Relaxed structures: TaNbN2

One point defect at a time was put into TaNbN2: N vacancy; Nb vacancy; Nb-on-Ta antisite. The perfect cell has 36 atoms. Its lattice was held, and the atoms relaxed.

A neutral N vacancy in TaNbN2 (P-6m2), 36-atom cell, relaxed in PBEsol (Quantum ESPRESSO):
{"group": "R3m", "cell": {"a": 8.785, "c": 17.187}, "sites": [["N", "3a", 0, 0, 0.2779], ["N", "3a", 0, 0, 0.4452], ["N", "3a", 0, 0, 0.6105], ["N", "3a", 0, 0, 0.7783], ["N", "3a", 0, 0, 0.9437], ["N", "18c", 0.0001, 0.3326, 0.1116], ["N", "18c", 0.0003, 0.3336, 0.2772], ["Nb", "9b", 0.2218, 0.4437, 0.6937], ["Nb", "9b", 0.2219, 0.4438, 0.0279], ["Nb", "9b", 0.2221, 0.4442, 0.3614], ["Ta", "9b", 0.2219, 0.4437, 0.1944], ["Ta", "9b", 0.2221, 0.4441, 0.5277], ["Ta", "9b", 0.2222, 0.4444, 0.8617]]}

A neutral Nb-on-Ta antisite in TaNbN2 (P-6m2), 36-atom cell, relaxed in PBEsol (Quantum ESPRESSO):
{"group": "R3m", "cell": {"a": 8.785, "c": 17.187}, "sites": [["N", "9b", 0.1097, 0.5549, 0.3336], ["N", "9b", 0.1097, 0.5549, 0.4997], ["N", "9b", 0.1111, 0.5555, 0.8328], ["N", "9b", 0.1111, 0.5555, 0.0005], ["N", "9b", 0.1111, 0.5555, 0.1662], ["N", "9b", 0.1111, 0.5555, 0.6671], ["Nb", "3a", 0, 0, 0.25], ["Nb", "3a", 0, 0, 0.5836], ["Nb", "3a", 0, 0, 0.75], ["Nb", "3a", 0, 0, 0.9164], ["Nb", "18c", 0.0001, 0.3334, 0.9167], ["Ta", "3a", 0, 0, 0.0833], ["Ta", "3a", 0, 0, 0.4168], ["Ta", "18c", 0.0003, 0.3334, 0.75]]}
